Relaxed structures: In3GaAs4

Films of In3GaAs4 with (010) faces were cut to different thicknesses. Each has the bulk's composition, and bare surfaces. Indices refer to the conventional cell of the ordered crystal (Cm). On the cubic axes of the simpler crystal in which Ga and In aren't told apart, (010) is of the type {110}. The in-plane lattice was held at the bulk's, and all atoms relaxed.

The (010) surface of In3GaAs4 (Cm), 4.2 Å film, relaxed in PBEsol:
16
Lattice="7.333 -0.0001 0 -2.4265 13.8131 0 0 0 15.1131" pbc="T T F"
As 1.068 13.734 6.074
As 0.922 3.406 6.3
As 5.956 6.619 6.286
As 3.584 10.256 6.263
In 1.395 0.987 7.206
In 1.406 11.392 7.187
Ga 6.28 4.428 7.308
In 3.907 7.883 7.328
In 5.12 0.977 7.785
Ga 5.067 11.335 7.805
In 2.62 4.485 7.926
In 0.182 7.894 7.907
As 4.797 3.349 8.85
As -0.291 10.313 8.813
As 4.743 13.525 8.827
As 2.281 6.827 9.039

The (010) surface of In3GaAs4 (Cm), 6.3 Å film, relaxed in PBEsol:
24
Lattice="7.333 -0.0001 0 -2.4265 13.8131 0 0 0 17.2262" pbc="T T F"
As 3.689 0.074 6.192
As -1.138 6.746 6.228
As 1.085 3.519 6.253
As 3.832 10.459 6.347
In 1.335 0.983 6.858
In 3.934 7.893 6.854
In 1.425 11.371 6.879
Ga 6.285 4.435 6.973
In 4.666 0.711 8.613
As 4.77 3.39 8.613
In 2.186 4.168 8.613
As 2.304 6.813 8.613
In -0.225 7.584 8.613
As -0.257 10.263 8.613
Ga 4.689 11.048 8.613
As 4.718 13.552 8.613
Ga 6.285 4.435 10.253
In 1.425 11.371 10.347
In 1.335 0.983 10.369
In 3.934 7.893 10.372
As 3.832 10.459 10.879
As 3.689 0.074 11.034
As 1.085 3.519 10.973
As -1.138 6.746 10.998

The (010) surface of In3GaAs4 (Cm), 8.5 Å film, relaxed in PBEsol:
32
Lattice="7.333 -0.0001 0 -2.4265 13.8131 0 0 0 19.3393" pbc="T T F"
As 3.693 0.065 6.117
As -1.178 6.731 6.181
As 1.088 3.521 6.265
As 3.813 10.448 6.353
In 1.422 1.019 6.985
In 3.969 7.915 7.009
In 1.461 11.422 6.997
Ga 6.336 4.481 7.088
In 4.806 0.804 8.4
In -0.144 7.65 8.438
In 2.311 4.231 8.504
Ga 4.776 11.124 8.511
As -0.218 10.293 8.646
As 4.858 3.44 8.717
As 2.343 6.856 8.732
As 4.798 13.597 8.69
As 6.011 6.691 10.65
As 3.645 10.347 10.623
As 1.129 13.763 10.608
As 0.995 3.387 10.693
Ga 5.989 4.217 10.828
In 1.097 11.137 10.836
In 1.069 0.743 10.901
In 3.593 7.71 10.939
In 5.183 1.009 12.331
In 2.675 4.516 12.342
Ga 5.123 11.387 12.251
In 0.209 7.926 12.354
As 5.026 3.542 12.986
As -0.125 10.428 13.075
As 2.479 6.972 13.222
As -2.391 13.637 13.158

The (010) surface of In3GaAs4 (Cm), 10.6 Å film, relaxed in PBEsol:
40
Lattice="7.333 -0.0001 0 -2.4265 13.8131 0 0 0 21.4525" pbc="T T F"
As 3.737 0.104 6.166
As -1.111 6.753 6.205
As 1.113 3.543 6.265
As 3.862 10.497 6.404
In 1.434 1.036 6.936
In 4.021 7.946 6.935
In 1.49 11.447 6.984
Ga 6.356 4.488 7.074
In 4.789 0.801 8.504
In 2.31 4.233 8.535
In -0.128 7.653 8.504
As 2.362 6.857 8.597
As -0.206 10.299 8.607
Ga 4.788 11.128 8.601
As 4.79 13.598 8.603
As 4.856 3.446 8.686
In 1.075 0.781 10.726
As 1.033 3.426 10.726
Ga 6.025 4.254 10.726
As 6.074 6.728 10.726
In 3.632 7.727 10.726
As 3.709 10.38 10.726
In 1.148 11.15 10.726
As 1.161 13.798 10.726
As 4.856 3.446 12.766
As -0.206 10.299 12.846
As 4.79 13.598 12.849
In 4.789 0.801 12.948
In 2.31 4.233 12.917
As 2.362 6.857 12.855
In -0.128 7.653 12.948
Ga 4.788 11.128 12.851
Ga 6.356 4.488 14.379
In 1.434 1.036 14.516
In 4.021 7.946 14.518
In 1.49 11.447 14.468
As 3.862 10.497 15.048
As 1.113 3.543 15.187
As -1.111 6.753 15.248
As 3.737 0.104 15.286
